Relaxed structures: Ba2LaTaO6

Films of Ba2LaTaO6 with (010) faces were cut to different thicknesses. Each has the bulk's composition, and bare surfaces. Indices refer to the conventional cell of the ordered crystal (C2/m). The in-plane lattice was held at the bulk's, and all atoms relaxed.

Ba2LaTaO6 (C2/m), relaxed in PBE (GPAW):
{"group": "C2/m", "cell": {"a": 10.61, "b": 6.144, "c": 6.208, "beta": 125.09}, "sites": [["Ba", "4i", 0.2478, 0, 0.7403], ["La", "2a", 0, 0, 0], ["O", "4i", 0.2267, 0.5, 0.7977], ["O", "8j", 0.0392, 0.2686, 0.3136], ["Ta", "2d", 0, 0.5, 0.5]]}

The (010) surface of Ba2LaTaO6 (C2/m), 6.1 Å film, relaxed in PBE (GPAW):
20
Lattice="8.6831 -0.0003 0 -0.0777 6.2075 0 0 0 18.9108" pbc="T T F"
O 8.525 1.571 6.992
O 0.08 4.636 6.992
La 4.303 3.104 7.732
Ba 1.887 0.066 8.082
Ta -0.039 3.104 8.054
Ba 6.718 6.141 8.082
O 1.994 2.881 8.207
O 6.612 3.326 8.207
O 4.467 1.391 9.086
O 4.138 4.816 9.086
O 8.519 1.712 9.825
O 0.087 4.495 9.825
O 2.309 0.223 10.704
O 6.296 5.984 10.704
Ba 2.416 3.038 10.828
Ba 6.19 3.169 10.828
Ta 4.342 0 10.856
La 0 0 11.178
O 4.461 1.532 11.919
O 4.145 4.675 11.919

The (010) surface of Ba2LaTaO6 (C2/m), 9.2 Å film, relaxed in PBE (GPAW):
30
Lattice="8.6831 -0.0003 0 -0.0777 6.2075 0 0 0 21.9806" pbc="T T F"
O 8.501 1.56 6.67
O 0.105 4.647 6.67
Ta -0.039 3.104 7.742
Ba 1.777 0.057 7.876
Ba 6.829 6.151 7.876
O 2.01 2.813 7.977
O 6.596 3.394 7.977
La 4.303 3.104 8.119
O 8.459 1.686 9.378
O 0.146 4.521 9.378
O 4.642 1.396 9.527
O 3.964 4.811 9.527
La 0 0 10.99
Ta 4.342 0 10.99
O 2.398 0.41 10.99
Ba 1.899 3.134 10.99
Ba 6.706 3.074 10.99
O 6.207 5.797 10.99
O 4.642 1.396 12.454
O 3.964 4.811 12.454
O 8.459 1.686 12.602
O 0.146 4.521 12.602
La 4.303 3.104 13.861
O 2.01 2.813 14.004
O 6.596 3.394 14.004
Ba 1.777 0.057 14.105
Ba 6.829 6.151 14.105
Ta -0.039 3.104 14.238
O 8.501 1.56 15.311
O 0.105 4.647 15.311

The (010) surface of Ba2LaTaO6 (C2/m), 12.3 Å film, relaxed in PBE (GPAW):
40
Lattice="8.6831 -0.0003 0 -0.0777 6.2075 0 0 0 25.0504" pbc="T T F"
O 8.492 1.573 6.793
O 0.114 4.634 6.793
Ta -0.039 3.104 7.858
La 4.303 3.104 7.887
Ba 1.805 0.062 8.03
Ba 6.8 6.146 8.03
O 1.998 2.825 8.101
O 6.608 3.382 8.101
O 4.59 1.38 9.263
O 4.016 4.827 9.263
O 8.475 1.685 9.559
O 0.131 4.522 9.559
Ta 4.342 0 10.842
O 2.369 0.382 10.799
Ba 2.037 3.133 10.832
Ba 6.568 3.074 10.832
O 6.236 5.825 10.799
La 0 0 11.176
O 4.641 1.432 12.152
O 3.964 4.776 12.152
O 8.345 1.672 12.898
O 0.261 4.535 12.898
La 4.303 3.104 13.875
Ba 6.417 0.029 14.219
Ta -0.039 3.104 14.208
Ba 2.188 6.178 14.219
O 1.934 2.721 14.252
O 6.672 3.486 14.252
O 4.511 1.419 15.492
O 4.094 4.789 15.492
O 8.396 1.723 15.788
O 0.209 4.484 15.788
O 2.305 0.278 16.95
O 6.3 5.929 16.95
Ba 2.497 3.042 17.021
Ba 6.108 3.165 17.021
La 0 0 17.164
Ta 4.342 0 17.192
O 4.494 1.531 18.257
O 4.111 4.677 18.257
